Sc3NiAu2 (P-3m1)

The starting structure is a calculated one from the Alexandria database (agm005781503).

How was it computed?
Structure relaxed by r2SCAN in our DFT code. Also run on that structure: the hybrid HSE06 (our DFT code). Relaxed separately: PBEsol (our DFT code) and the machine-learned potential SevenNet-0.

Computing times, on virtual CPUs of a shared AMD EPYC server
Method | k-points | One run
r2SCAN (our DFT code) | 7×7×3 | 59 s on 1 CPU
r2SCAN (VASP) | 7×7×3 | not given
PBEsol (our DFT code) | 7×7×3 | 34 s on 1 CPU
mTASK (VASP) | 7×7×3 | not given
r2SCAN (our DFT code, second run) | 7×7×3 | 39 s on 1 CPU
HSE06 (our DFT code) | 7×7×3 | 56 s on 8 CPUs
HSEsol (our DFT code) | 7×7×3 | 52 s on 8 CPUs
SevenNet-0 | n/a | under 1 s on 1 CPU
One run is the wall time to compute the 12-atom cell from scratch, at fixed geometry with those k-points, plus any analysis of its bands, orbitals and charges, which differs between methods.

The properties listed below are for a state with no moment on Ni. HSE06 tends to make a metal's bands too wide and its moments too large, so a GGA is often nearer to measurement. The density of states is a broadened average over interpolated bands, and can be 20% or more from the value at the Fermi level itself.

Where are the atoms?
data_Sc3NiAu2
_symmetry_space_group_name_H-M 'P-3m1'
_symmetry_Int_Tables_number 164
_cell_length_a 4.679
_cell_length_b 4.679
_cell_length_c 11.558
_cell_angle_alpha 90
_cell_angle_beta 90
_cell_angle_gamma 120
loop_
_atom_site_label
_atom_site_fract_x
_atom_site_fract_y
_atom_site_fract_z
Sc1 0 0 0.2427
Sc2 0.3333 0.6667 0.0807
Sc3 0.6667 0.3333 0.4097
Ni1 0.6667 0.3333 0.175
Au1 0 0 0
Au2 0 0 0.5
Au3 0.3333 0.6667 0.3213

What is known of its stability?
At 0 K, PBEsol finds no imaginary vibration at the zone centre, though SevenNet-0 finds it unstable, with imaginary vibration at the zone centre (down to 28i cm⁻¹).

What does the calculation predict?
Property | Method and value
Formation energy (eV/atom) | r2SCAN gives −0.718, PBEsol gives −0.690, SevenNet-0 gives −0.708
Volume per atom (Å³) | r2SCAN gives 18.26, PBEsol gives 17.82, SevenNet-0 gives 18.61
Bulk modulus (GPa) | PBEsol gives 116
Density of states within 0.4 eV of E_F (states/eV per atom) | r2SCAN gives 0.69, HSE06 gives 0.53, PBEsol gives 0.78
Shear modulus (GPa) | PBEsol gives 38
Debye temperature from elasticity (K) | PBEsol gives 261
Highest phonon at Γ (cm⁻¹) | PBEsol gives 241, SevenNet-0 gives 186

It has no band gap in r2SCAN. It has none in HSE06 or HSEsol either.